Relaxed structures: In3AlAs4

One point defect at a time was put into In3AlAs4: As vacancy (next to 2 Al and 2 In); In-on-As antisite (next to 2 Al and 2 In); In interstitial. The perfect cell has 32 atoms. Its lattice was held, and the atoms relaxed.

A neutral As vacancy (next to 2 Al and 2 In) in In3AlAs4 (P-4m2), 32-atom cell, relaxed in r2SCAN:
{"group": "Imm2", "cell": {"a": 8.479, "b": 8.479, "c": 23.992}, "sites": [["Al", "4c", 0.2245, 0, 0.7517], ["Al", "4c", 0.2444, 0, 0.2458], ["As", "2a", 0, 0, 0.1897], ["As", "2a", 0, 0, 0.433], ["As", "2a", 0, 0, 0.6884], ["As", "2a", 0, 0, 0.9341], ["As", "2b", 0, 0.5, 0.4397], ["As", "2b", 0, 0.5, 0.6934], ["As", "2b", 0, 0.5, 0.9334], ["As", "8e", 0.2369, 0.2547, 0.0668], ["As", "8e", 0.246, 0.2506, 0.3027], ["In", "4c", 0.2417, 0, 0.0035], ["In", "4c", 0.2477, 0, 0.4997], ["In", "4d", 0, 0.2489, 0.8688], ["In", "4d", 0, 0.2568, 0.624], ["In", "4d", 0, 0.2574, 0.3715], ["In", "4d", 0, 0.2964, 0.1427]]}

A neutral As vacancy (next to 2 Al and 2 In) in In3AlAs4 (P-4m2), 32-atom cell, relaxed in PBEsol:
{"group": "Imm2", "cell": {"a": 8.461, "b": 8.461, "c": 23.872}, "sites": [["Al", "4c", 0.232, 0, 0.7491], ["Al", "4c", 0.2439, 0, 0.2462], ["As", "2a", 0, 0, 0.1892], ["As", "2a", 0, 0, 0.4334], ["As", "2a", 0, 0, 0.688], ["As", "2a", 0, 0, 0.934], ["As", "2b", 0, 0.5, 0.4413], ["As", "2b", 0, 0.5, 0.6935], ["As", "2b", 0, 0.5, 0.9324], ["As", "8e", 0.2354, 0.2558, 0.0674], ["As", "8e", 0.2446, 0.2516, 0.3026], ["In", "4c", 0.2397, 0, 0.0042], ["In", "4c", 0.249, 0, 0.4995], ["In", "4d", 0, 0.2476, 0.8678], ["In", "4d", 0, 0.2563, 0.6241], ["In", "4d", 0, 0.2582, 0.3721], ["In", "4d", 0, 0.2986, 0.1437]]}

A neutral In-on-As antisite (next to 2 Al and 2 In) in In3AlAs4 (P-4m2), 32-atom cell, spin-polarized, relaxed in r2SCAN:
32
Lattice="0 8.4786 0 -8.4786 0 0 4.2393 4.2393 11.9962" pbc="T T T"
In -6.359 2.165 0.039
In -6.359 6.314 0.039
As -4.195 2.149 1.519
As -0.044 2.149 1.519
As -4.195 6.33 1.519
As -0.044 6.33 1.519
In -4.188 8.479 3.023
In -0.051 8.479 3.023
In -4.207 4.239 3.096
In -0.032 4.239 3.096
As -6.359 4.239 4.621
As -2.12 4.239 4.679
As -2.12 8.479 4.684
In -6.359 8.479 4.777
Al -2.12 2.139 5.99
Al -2.12 6.34 5.99
Al 2.12 2.29 6.111
Al 2.12 6.188 6.111
As -4.206 6.309 7.342
As -0.033 6.309 7.342
As -4.206 10.648 7.342
As -0.033 10.648 7.342
In -4.22 8.479 8.843
In -0.02 8.479 8.843
In -4.177 4.239 8.973
In -0.063 4.239 8.973
As 2.12 8.479 10.332
As 2.12 4.239 10.427
As -2.12 8.479 10.422
As -2.12 4.239 10.571
In 2.12 6.4 11.915
In 2.12 10.558 11.915

A neutral In-on-As antisite (next to 2 Al and 2 In) in In3AlAs4 (P-4m2), 32-atom cell, spin-polarized, relaxed in PBEsol:
32
Lattice="0 8.4615 0 -8.4615 0 0 4.2307 4.2307 11.9361" pbc="T T T"
In -6.346 2.164 0.041
In -6.346 6.297 0.041
As -4.186 2.14 1.515
As -0.045 2.14 1.515
As -4.186 6.322 1.515
As -0.045 6.322 1.515
In -4.176 8.461 3.016
In -0.055 8.461 3.016
In -4.191 4.231 3.074
In -0.04 4.231 3.074
As -6.346 4.231 4.574
As -2.115 4.231 4.654
As -2.115 8.461 4.663
In -6.346 8.461 4.765
Al -2.115 2.135 5.961
Al -2.115 6.327 5.961
Al 2.115 2.298 6.074
Al 2.115 6.164 6.074
As -4.2 6.296 7.305
As -0.031 6.296 7.305
As -4.2 10.627 7.305
As -0.031 10.627 7.305
In -4.213 8.461 8.796
In -0.017 8.461 8.796
In -4.164 4.231 8.93
In -0.066 4.231 8.93
As 2.115 8.461 10.282
As 2.115 4.231 10.371
As -2.115 8.461 10.367
As -2.115 4.231 10.527
In 2.115 6.383 11.854
In 2.115 10.54 11.854

A neutral In interstitial in In3AlAs4 (P-4m2), 32-atom cell, relaxed in r2SCAN:
33
Lattice="0 8.4786 0 -8.4786 0 0 4.2393 4.2393 11.9962" pbc="T T T"
In -6.359 6.359 0.029
As -4.094 2.12 1.457
As -0.145 2.12 1.457
As -4.228 6.359 1.54
As -0.011 6.359 1.54
In -6.359 2.12 3.075
In -4.185 4.303 3.134
In -0.054 4.303 3.134
In -4.185 8.415 3.134
In -0.054 8.415 3.134
As -2.12 4.26 4.731
As -2.12 8.458 4.731
As -6.359 4.379 4.82
As -6.359 8.338 4.82
Al -2.12 2.12 5.976
Al 2.12 10.598 6.015
Al -2.12 6.359 6.057
Al 2.12 6.359 6.235
As -4.218 10.598 7.265
As -0.021 10.598 7.265
As -4.195 6.359 7.409
As -0.045 6.359 7.409
In -4.204 4.189 8.874
In -0.035 4.189 8.874
In -4.204 8.529 8.874
In -0.035 8.529 8.874
As 2.12 4.15 10.34
As 2.12 8.568 10.34
As -2.12 4.197 10.457
As -2.12 8.521 10.457
In 2.12 6.359 11.696
In -2.12 6.359 11.914
In 2.12 10.598 11.982

A neutral In interstitial in In3AlAs4 (P-4m2), 32-atom cell, relaxed in PBEsol:
33
Lattice="0 8.4615 0 -8.4615 0 0 4.2307 4.2307 11.9361" pbc="T T T"
In -6.346 6.346 0.029
As -4.076 2.115 1.448
As -0.154 2.115 1.448
As -4.223 6.346 1.535
As -0.008 6.346 1.535
In -6.346 2.115 3.048
In -4.177 4.29 3.116
In -0.054 4.29 3.116
In -4.177 8.403 3.116
In -0.054 8.403 3.116
As -2.115 4.25 4.706
As -2.115 8.443 4.706
As -6.346 4.365 4.79
As -6.346 8.327 4.79
Al -2.115 2.115 5.946
Al -2.115 6.346 6.022
Al 2.115 10.577 5.986
Al 2.115 6.346 6.21
As -4.21 10.577 7.232
As -0.021 10.577 7.232
As -4.184 6.346 7.375
As -0.046 6.346 7.375
In -4.193 4.18 8.831
In -0.038 4.18 8.831
In -4.193 8.512 8.831
In -0.038 8.512 8.831
As 2.115 4.135 10.288
As 2.115 8.557 10.288
As -2.115 4.191 10.408
As -2.115 8.502 10.408
In 2.115 6.346 11.622
In -2.115 6.346 11.864
In 2.115 10.577 11.933
